Monoclinic WMo2S5Te from first principles

The starting structure is that of MoS2 (R3m), with 1/3 of the Mo replaced by W and 1/6 of the S replaced by Te in one ordered arrangement.

Method
The geometry is from r2SCAN+D3(BJ) (our DFT code, 500 eV cutoff) under symmetry constraints. Single-point runs followed with the hybrid HSE06+D3(BJ) (our DFT code). Values from rVV10 (our DFT code) follow a separate relaxation.

Computing times, on virtual CPUs of a shared AMD EPYC server
Method | k-points | One run
r2SCAN+D3(BJ) (our DFT code) | 8×8×8 | 83 s on 2 CPUs
r2SCAN+D3(BJ) (VASP) | 8×8×8 | not given
rVV10 (our DFT code) | 8×8×8 | 2.5 min on 1 CPU
r2SCAN (VASP) | 8×8×8 | not given
MGGAC (VASP) | 8×8×8 | not given
HSE06+D3(BJ) (our DFT code) | 5×5×5 | 2.9 min on 2 CPUs
HSE12s (our DFT code) | 5×5×5 | 2.7 min on 2 CPUs
One run is the wall time to compute the 9-atom cell from scratch, at fixed geometry with those k-points, plus any analysis of its bands, orbitals and charges, which differs between methods. Semilocal runs correct the energies, forces and stresses of HSE06+D3(BJ) (our DFT code) and HSE12s (our DFT code) for a coarse k-mesh, and a single run's time leaves them out.

Spin-orbit coupling is left out of the properties listed below, though the crystal holds Te and W. The formation energy's elemental references include the S8 molecule. The HSE06+D3(BJ) k-mesh is coarse, which can put its gap about 0.1 eV off.

Structure
{"space_group": "Cm (No. 8)", "abc_angstrom": [13.019, 3.229, 9.918], "angles": [90, 123.3, 90], "sites": [["S", "2a", 0.2145, 0, 0.1973], ["S", "2a", 0.8906, 0, 0.5312], ["S", "2a", 0.6779, 0, 0.5848], ["S", "2a", 0.5571, 0, 0.866], ["S", "2a", 0.3371, 0, 0.9056], ["Mo", "2a", 0.6711, 0, 0.3387], ["Mo", "2a", 0.3388, 0, 0.6652], ["Te", "2a", 0.9778, 0, 0.2514], ["W", "2a", 0.9991, 0, 0.9938]]}

Stability
At 0 K, rVV10 finds no imaginary vibration at the zone centre.

Properties
Method | Band gap (eV) | Formation energy (eV/atom) | Volume per atom (Å³) | Bulk modulus (GPa)
r2SCAN+D3(BJ) | 0.97 | −0.890 | 19.36 | n/a
HSE06+D3(BJ) | 1.37 | n/a | n/a | n/a
rVV10 | 0.80 | −0.791 | 20.06 | 52

In r2SCAN+D3(BJ) the gap is indirect; the valence edge is mainly Mo d, S p and W d.